Crystal record: LaHfPt2 (Amm2)

LaHfPt2 was derived from BaHfPt2 (Amm2; itself made from CePt by substitution) by replacing Ba by La.

How was it computed?
LDA: plane-wave DFT (VASP), gave the structure
PET-OMAD-S: machine-learned potential, relaxed for itself

Computing times, on virtual CPUs of a shared server
Method | k-points | One run
LDA (VASP) | 9×11×11 | not given
SCAN (GPAW) | 9×11×11 | 6.5 min on 6 CPUs
PET-OMAD-S | n/a | under 1 s on 1 CPU
One run is the wall time to compute the 4-atom cell from scratch, at fixed geometry with those k-points, plus any analysis of its bands, orbitals and charges, which differs between methods.

The cell's proportions changed by 31% as it relaxed. The density of states is a broadened average over interpolated bands, and can be 20% or more from the value at the Fermi level itself. The Fermi velocity is from interpolated bands, which at times puts it 10 to 20% too low.

Where are the atoms?
The crystal is orthorhombic (Amm2). Its primitive cell in fractional coordinates:
a, b, c = 4.387, 5.568, 5.568 Å; α, β, γ = 37.3°, 90°, 90°
La 0.5 0.858 0.858
Hf 0 0.1356 0.1356
Pt 0.5 0.5942 0.5942
Pt 0 0.4121 0.4121

What does the calculation predict?
Property | LDA | PET-OMAD-S
Formation energy (eV/atom) | −0.977 | −0.970
Volume per atom (Å³) | 20.60 | 21.25
Bulk modulus (GPa) | n/a | 101
Density of states at E_F (states/eV per atom) | 0.62 | n/a
Mean Fermi velocity (10⁵ m/s) | 4.4 | n/a

It has no band gap in LDA.

What is known of its stability?
At 0 K, PET-OMAD-S finds no imaginary vibration in a supercell of 32 atoms.